CsYTi2O6 (P4/mmm)

CsYTi2O6 was built from CsLaTi2O6 (P4/mmm; itself made from BaTiO3 by substitution) by replacing La by Y.

The geometry is from PBE (VASP, 520 eV cutoff) under symmetry constraints. Values from the machine-learned potential SevenNet-0 follow a separate relaxation.

Computing times, on virtual CPUs of a shared server
Method | k-points | One run
PBE (VASP) | 6×6×3 | 1.8 min on 2 CPUs
SevenNet-0 | n/a | under 1 s on 1 CPU
One run is the wall time to compute the 10-atom cell from scratch, at fixed geometry with those k-points, plus any analysis of its bands, orbitals and charges, which differs between methods.

A machine-learned potential finds that this structure, once disturbed, distorts and gains at least 134 meV per atom. In a related crystal, the band gap still moved on a denser k-mesh.

Property | PBE | SevenNet-0
Band gap (eV) | 1.48 | n/a
Formation energy (eV/atom) | −2.849 | −2.886
Volume per atom (Å³) | 12.48 | 12.48

In PBE the gap is indirect; the valence edge is mainly O p; the conduction edge is mainly Ti d.

At 0 K, SevenNet-0 finds it unstable against strain.

Tetragonal, P4/mmm (No. 123), with a = 3.997 Å, c = 7.812 Å
O 1a (0, 0, 0), 4i (0, 1/2, 0.291), 1b (0, 0, 1/2)
Ti 2g (0, 0, 0.256)
Cs 1c (1/2, 1/2, 0)
Y 1d (1/2, 1/2, 1/2)

Ti has 6 O at 1.91 to 2.02 Å.